Crystal record: Hf6Ni7Ga8Al8 (Fm-3m)

The starting structure is that of Hf6Pt7Al16 (Fm-3m), with Pt replaced by Ni, and the Al on one of its sites replaced by Ga.

VASP relaxed the atoms and the lattice in PBE, with PBE PAW potentials (Al, Ni_pv, Ga_d, Hf_pv), a 520 eV cutoff, Gaussian smearing of 0.1 eV and 4×4×4 k-points along the computed cell's own vectors. The spins are collinear and spin–orbit coupling is left out, so no moment has an orbital part. An atom's moment is the part within a sphere round it, so the atoms' moments needn't add up to the cell's.

Computing times, on virtual CPUs of a shared Intel Xeon server
Method | k-points | Work | Runs | Total CPU time
PBE (VASP) | 4×4×4 | 1 cell of 29 atoms, relaxed | 4 | 4.5 h
A total includes any relaxation, mostly from another method's geometry, and further runs for band edges, spin states, other properties or references, whose cells and meshes can differ.

The PBE formation energy is against the pure elements, each relaxed by the same method, and has no fitted corrections. In a test on known compounds, such values lay typically 0.05 eV per atom from measured enthalpies, and over 0.18 in one case of ten. It doesn't show whether the crystal is stable against other compounds.

The crystal is cubic, Fm-3m (No. 225), with a = 12.048 Å. These and the sites are of the conventional cell, and the computed one has 29 atoms.

Element | Site | Position | Spin moment in PBE (μB)
Al | 32f | 0.1664, 0.1664, 0.3336 | 0.00
Ni | 4a | 0, 0, 0 | 0.00
Ni | 24d | 0, 1/4, 1/4 | 0.00
Ga | 32f | 0.1198, 0.1198, 0.1198 | 0.00
Hf | 24e | 0, 0, 0.3124 | 0.00

Net spin moment of the 29-atom cell: PBE gives 0.00 μB
Formation energy: PBE gives −0.513 eV/atom
Volume: PBE gives 15.08 Å³ per atom

In PBE the state given has no atom with a moment of 0.1 μB or more, and no gap or one of under 0.1 eV. Its spins started with sizes of 1.5 μB on Ni. The crystal was first relaxed from a start with parallel spins, and two other patterns of signs were then tried at that geometry. Both ended with much the same moments as the first. An order that wasn't tried may lie lower. The relaxation kept the symmetry of the atoms and their starting spins. Any distortions of under 0.02 Å were then averaged out.